Crystal record: NbTiN2 (Pmc21)

This crystal was modelled from NbMoN2 (Pmc21; itself made from NbN by substitution) by replacing Mo by Ti.

How was it computed?
The geometry is from r2SCAN (our DFT code, 500 eV cutoff) under symmetry constraints. Values from PBEsol (our DFT code) follow a separate relaxation.

Computing times, on virtual CPUs of a shared AMD EPYC server
Method | k-points | One run
r2SCAN (our DFT code) | 13×6×7 | 85 s on 1 CPU
PBEsol (our DFT code) | 13×6×7 | 59 s on 1 CPU
MS1 (VASP) | 13×6×7 | not given
r2SCAN+D3(BJ)+SOC (our DFT code) | 13×6×7 | 2.9 min on 1 CPU
HSE06 (our DFT code) | 11×5×6 | 2.1 min on 4 CPUs
One run is the wall time to compute the 8-atom cell from scratch, at fixed geometry with those k-points, plus any analysis of its bands, orbitals and charges, which differs between methods.

The resistivity is only the part that phonons cause in a perfect, ordered crystal, by the Boltzmann equation with harmonic phonons and no thermal expansion. In tests, half of 74 compounds measured 1.1 to 2 times r2SCAN's value, or 1.2 to 2.1 times PBEsol's, in part from their defects. A quarter measured more, carbides often several times as much, and a few about a third less than was computed. With a mean free path under about 3 nm a real metal's resistivity begins to saturate. That is left out, and may be why PBEsol puts titanium's and vanadium's about 25% high. Vanadium's is 60% high in r2SCAN, which makes its coupling too strong. The mean over directions is the inverse of the mean conductivity, and is near a polycrystal's value.

Where are the atoms?
data_NbTiN2
_symmetry_space_group_name_H-M 'Pmc21'
_symmetry_Int_Tables_number 26
_cell_length_a 2.782
_cell_length_b 5.849
_cell_length_c 5.059
_cell_angle_alpha 90
_cell_angle_beta 90
_cell_angle_gamma 90
loop_
_atom_site_label
_atom_site_fract_x
_atom_site_fract_y
_atom_site_fract_z
N1 0 0.1306 0.8314
N2 0 0.3793 0.3345
Nb1 0.5 0.1251 0.1714
Ti1 0.5 0.6251 0.1627

What is known of its stability?
At 0 K, r2SCAN finds no imaginary vibration in a supercell of 160 atoms.

What does the calculation predict?
Property | Method and value
Formation energy (eV/atom) | r2SCAN gives −1.431, PBEsol gives −1.438
Volume per atom (Å³) | r2SCAN gives 10.29, PBEsol gives 10.09
Resistivity from phonons at 300 K (mean over directions), in μΩ cm | r2SCAN gives 55.3, PBEsol gives 35.1
Bulk modulus (GPa) | PBEsol gives 301

It has no band gap in r2SCAN, and the states at the Fermi level are mainly Ti d and Nb d. It has none in HSE06 either.

What has been measured?
A sample of this composition has been made, with a cell that fits Fm-3m (Bower et al., 2020).